Relaxed structures: HfTiSi2O8

One point defect at a time was put into HfTiSi2O8: O vacancy (next to 1 Hf, 1 O and 2 Si); O interstitial; F interstitial. The perfect cell has 24 atoms. Its lattice was held, and the atoms relaxed.

HfTiSi2O8 (Cmmm), relaxed in PBE (VASP):
{"group": "Cmmm", "cell": {"a": 6.329, "b": 6.473, "c": 5.773}, "sites": [["Hf", "2c", 0, 0.5, 0.5], ["O", "4i", 0, 0.1834, 0], ["O", "4j", 0, 0.177, 0.5], ["O", "8o", 0.2151, 0.5, 0.2377], ["Si", "4k", 0, 0, 0.2448], ["Ti", "2b", 0, 0.5, 0]]}

A neutral O vacancy (next to 1 Hf, 1 O and 2 Si) in HfTiSi2O8 (Cmmm), 24-atom cell, relaxed in PBE (VASP):
{"group": "Imm2", "cell": {"a": 6.329, "b": 11.547, "c": 6.473}, "sites": [["Hf", "2a", 0, 0, 0.4394], ["Hf", "2b", 0, 0.5, 0.5033], ["O", "2a", 0, 0, 0.1362], ["O", "2b", 0, 0.5, 0.1825], ["O", "2b", 0, 0.5, 0.8255], ["O", "4d", 0, 0.2577, 0.1945], ["O", "4d", 0, 0.2643, 0.8225], ["O", "8e", 0.2134, 0.1247, 0.5124], ["O", "8e", 0.2363, 0.3732, 0.4844], ["Si", "4d", 0, 0.1521, 0.0133], ["Si", "4d", 0, 0.3807, 0.0087], ["Ti", "4d", 0, 0.2551, 0.5124]]}

A neutral O interstitial in HfTiSi2O8 (Cmmm), 24-atom cell, relaxed in PBE (VASP):
25
Lattice="0 6.3292 0 -6.4732 0 0 3.2366 -3.1646 5.7733" pbc="T T T"
Ti -6.379 3.185 0.016
O -5.252 -0.004 0.082
O -1.144 -0.025 0.079
O -3.069 1.304 1.304
O -0.13 1.805 1.339
Si -3.153 3.142 1.252
O 0.002 4.537 1.407
O -3.234 4.931 1.387
Si -0.014 0.008 1.462
O -4.538 2.752 2.303
Hf -3.253 0 2.887
O -1.154 0 2.887
O 1.136 0 2.887
O -2.186 3.165 2.887
Hf -0.125 3.165 2.887
O 1.935 3.577 3.47
Si -0.014 -0.008 4.311
O -0.13 -1.805 4.434
O -3.234 1.398 4.386
O 0.002 1.792 4.366
O -3.069 -1.304 4.47
Si -3.153 3.187 4.522
O -1.144 0.025 5.695
O 1.221 0.004 5.691
Ti 0.094 3.144 5.757

A neutral F interstitial in HfTiSi2O8 (Cmmm), 24-atom cell, spin-polarized, relaxed in PBE (VASP):
25
Lattice="0 6.3292 0 -6.4732 0 0 3.2366 -3.1646 5.7733" pbc="T T T"
O -5.251 0.042 0.149
Ti -3.139 0.022 0.061
O -1.157 -0.001 0.183
Ti -6.114 3.152 0.153
Si -3.203 3.198 1.26
O -3.245 1.403 1.45
O -0.192 4.599 1.418
O -3.163 5.014 1.411
Si -0.009 0.04 1.523
O -0.138 1.761 1.464
O -4.921 3.455 1.775
O -1.095 -0.026 2.946
O 1.203 0.044 2.92
O -2.252 3.19 2.927
Hf -3.164 0.014 3.001
Hf -0.143 3.133 2.954
F 1.949 2.738 3.713
Si 0.137 -0.014 4.322
O 0.152 -1.837 4.397
O -3.235 -1.398 4.471
O -0.119 1.819 4.485
O -2.989 1.305 4.564
Si -3.157 3.149 4.591
O -1.041 -0.144 5.531
O 1.252 0.042 5.76
